Relaxed structures: W2S3Se

A uniaxial stress strained a sheet of W2S3Se along a shortest lattice vector. Positive strain is tensile. The atoms and the rest of the lattice relaxed, so that the only stress is the imposed one.

A sheet of W2S3Se, relaxed in vdW-DF-cx (VASP):
6
Lattice="0 -5.5093 0 3.1839 0 0 0 0 16.3036" pbc="T T F"
S 0 -3.674 6.528
S 1.592 -0.916 6.499
W 1.592 -2.741 8.075
W 0 -0.013 8.074
S 1.592 -0.918 9.636
Se 0 -3.674 9.809

A sheet of W2S3Se, +1% uniaxial strain along a shortest lattice vector, relaxed in PBE (GPAW):
6
Lattice="0 -5.5573 0 3.2503 0 0 0 0 16.3036" pbc="T T F"
S 0 -3.705 6.538
S 1.625 -0.923 6.506
W 1.625 -2.767 8.075
W 0 -0.017 8.074
S 1.625 -0.924 9.627
Se 0 -3.705 9.8

A sheet of W2S3Se, +1% uniaxial strain along a shortest lattice vector, relaxed in vdW-DF-cx (VASP):
6
Lattice="0 -5.4982 0 3.2158 0 0 0 0 16.3036" pbc="T T F"
S 0 -3.665 6.533
S 1.608 -0.913 6.504
W 1.608 -2.739 8.075
W 0 -0.016 8.074
S 1.608 -0.915 9.631
Se 0 -3.665 9.804

A sheet of W2S3Se, +2% uniaxial strain along a shortest lattice vector, relaxed in PBE (GPAW):
6
Lattice="0 -5.5451 0 3.2825 0 0 0 0 16.3036" pbc="T T F"
S 0 -3.695 6.543
S 1.641 -0.919 6.511
W 1.641 -2.763 8.075
W 0 -0.02 8.074
S 1.641 -0.921 9.622
Se 0 -3.696 9.795

A sheet of W2S3Se, +2% uniaxial strain along a shortest lattice vector, relaxed in vdW-DF-cx (VASP):
6
Lattice="0 -5.4867 0 3.2477 0 0 0 0 16.3036" pbc="T T F"
S 0 -3.656 6.538
S 1.624 -0.909 6.508
W 1.624 -2.736 8.075
W 0 -0.019 8.074
S 1.624 -0.911 9.626
Se 0 -3.656 9.799

A sheet of W2S3Se, +4% uniaxial strain along a shortest lattice vector, relaxed in PBE (GPAW):
6
Lattice="0 -5.519 0 3.3468 0 0 0 0 16.3036" pbc="T T F"
S 1.673 -0.912 6.519
S 0 -3.675 6.553
W 1.673 -2.756 8.075
W 0 -0.026 8.074
S 1.673 -0.913 9.613
Se 0 -3.676 9.787

A sheet of W2S3Se, +4% uniaxial strain along a shortest lattice vector, relaxed in vdW-DF-cx (VASP):
6
Lattice="0 -5.462 0 3.3114 0 0 0 0 16.3036" pbc="T T F"
S 0 -3.637 6.547
S 1.656 -0.902 6.517
W 1.656 -2.729 8.075
W 0 -0.025 8.074
S 1.656 -0.904 9.617
Se 0 -3.637 9.79

A sheet of W2S3Se, +4% uniaxial strain along a shortest lattice vector, other dimensions held, relaxed in PBE (GPAW):
6
Lattice="0 -5.5692 0 3.3468 0 0 0 0 16.3036" pbc="T T F"
S 1.673 -0.921 6.523
S 0 -3.71 6.558
W 1.673 -2.777 8.075
W 0 -0.025 8.074
S 1.673 -0.923 9.609
Se 0 -3.71 9.781

A sheet of W2S3Se, +4% uniaxial strain along a shortest lattice vector, other dimensions held, relaxed in vdW-DF-cx (VASP):
6
Lattice="0 -5.5092 0 3.3114 0 0 0 0 16.3036" pbc="T T F"
S 1.656 -0.911 6.521
S 0 -3.67 6.553
W 1.656 -2.749 8.075
W 0 -0.024 8.074
S 1.656 -0.913 9.613
Se 0 -3.669 9.785
